Crystal record: HfTaAl2 (P4/mmm)

The starting structure is a calculated one from the Alexandria database (agm001196279).

The geometry is from r2SCAN (our DFT code, 500 eV cutoff) under symmetry constraints. Values from PBEsol (our DFT code) follow a separate relaxation.

Computing times, on virtual CPUs of a shared AMD EPYC server
Method | k-points | One run
r2SCAN (our DFT code) | 9×9×9 | 28 s on 1 CPU
PBEsol (our DFT code) | 9×9×9 | 23 s on 1 CPU
SCAN (VASP) | 9×9×9 | not given
OFR2 (VASP) | 9×9×9 | not given
HSE06 (our DFT code) | 7×7×7 | 34 s on 2 CPUs
HSE12 (our DFT code) | 7×7×7 | 40 s on 2 CPUs
One run is the wall time to compute the 4-atom cell from scratch, at fixed geometry with those k-points, plus any analysis of its bands, orbitals and charges, which differs between methods.

The plasma energy is the unscreened one, from the bands' slopes on the Fermi surface, which was sampled on a fine grid of its own, and not on the k-mesh. It is not the plasmon's energy, which is shifted by transitions between bands. Among metals that have been measured, Drude fits to optical data mostly come within 10% of such values for simple and noble metals. They are up to about 40% lower for transition metals and their compounds, and lower still for strongly correlated ones. The mean over directions is a root mean square. Spin-orbit coupling can matter with Hf and Ta: in tests on metals with 5d elements, it lowered the plasma energy by 5% typically and 17% at most. The product ρλ of resistivity and mean free path follows from the Fermi surface alone, which was sampled on a fine grid of its own, and not on the k-mesh. It assumes one mean free path λ for all electrons, and gives neither ρ nor λ by itself. The smaller it is, the less resistivity a thin film's or wire's surfaces add. As a guide to real films it is rough: among metals that have been measured, fits to resistivity against thickness match it for some, and are larger for most, at times tenfold. The mean over directions is a harmonic one. Spin-orbit coupling can matter with Hf and Ta: in tests on W and Pt, it raised ρλ by 10 to 25%.

The crystal is tetragonal (P4/mmm). Its primitive cell in extended XYZ format, in Å:
4
Lattice="4.112 0 0 0 4.112 0 0 0 4.1405" pbc="T T T"
Al 0 2.056 2.07
Al 2.056 0 2.07
Hf 0 0 0
Ta 2.056 2.056 0

Method | Formation energy (eV/atom) | Volume per atom (Å³) | Drude plasma energy (mean over directions), in eV | Resistivity times mean free path, ρλ (mean over directions), in 10⁻¹⁶ Ω m²
r2SCAN | −0.323 | 17.50 | 6.07 | 9.58
PBEsol | −0.279 | 17.25 | 5.98 | 9.12

It has no band gap in r2SCAN, and the states at the Fermi level are mainly Ta d and Hf d. It has none in HSE06 or HSE12 either.

At 0 K, PBEsol finds an imaginary vibration in a supercell of 864 atoms, which may only come from too few k-points.